GePS3 (Pc)

GePS3 was modelled from SnPS3 (Pc) by replacing Sn by Ge.

The geometry is from r2SCAN+rVV10 (our DFT code, 500 eV cutoff) under symmetry constraints. Single-point runs followed with the hybrid HSE06 (our DFT code). Values from rVV10 (our DFT code) follow a separate relaxation.

Computing times, on virtual CPUs of a shared Intel Xeon (Granite Rapids) server
Method | k-points | One run
r2SCAN+rVV10 (our DFT code) | 4×3×2 | 80 s on 4 CPUs
r2SCAN+rVV10 (VASP) | 4×3×2 | not given
rVV10 (our DFT code) | 4×3×2 | 2.8 min on 1 CPU
r2SCAN (our DFT code) | 4×3×2 | 93 s on 1 CPU
HSE06 (our DFT code) | 2×2×1 | 3.5 min on 1 CPU
One run is the wall time to compute the 20-atom cell from scratch, at fixed geometry with those k-points, plus any analysis of its bands, orbitals and charges, which differs between methods.

The formation energy's elemental references include orthorhombic P and the S8 molecule. In r2SCAN+rVV10, the conduction edge lies off the points of symmetry and was only roughly located, which at times puts the electron mass 10% or more off.

data_GePS3
_symmetry_space_group_name_H-M 'Pc'
_symmetry_Int_Tables_number 7
_cell_length_a 6.398
_cell_length_b 7.442
_cell_length_c 11.458
_cell_angle_alpha 90
_cell_angle_beta 123.26
_cell_angle_gamma 90
loop_
_atom_site_label
_atom_site_fract_x
_atom_site_fract_y
_atom_site_fract_z
P1 0.4853 0.3636 0.3095
P2 0.4881 0.1445 0.1782
S1 0.1158 0.4287 0.2055
S2 0.6683 0.5689 0.2865
S3 0.3505 0.7329 0.4912
S4 0.8414 0.0482 0.268
S5 0.2649 0.0431 0.6851
S6 0.6415 0.726 0.0055
Ge1 0.8881 0.145 0.0797
Ge2 0.3176 0.5948 0.0441

Ge has 3 S at 2.44 to 2.55 Å.

Property | r2SCAN+rVV10 | HSE06 | rVV10
Band gap (eV) | 2.35 | 2.92 | 2.13
Formation energy (eV/atom) | −0.363 | n/a | −0.384
Volume per atom (Å³) | 22.81 | n/a | 22.95
Harmonic-mean electron mass (m_e) | 0.676 | n/a | 0.718
Harmonic-mean hole mass (m_e) | 1.37 | n/a | n/a

In r2SCAN+rVV10 the gap is indirect; the valence edge is mainly S p and Ge s; the conduction edge is mainly Ge p and S p.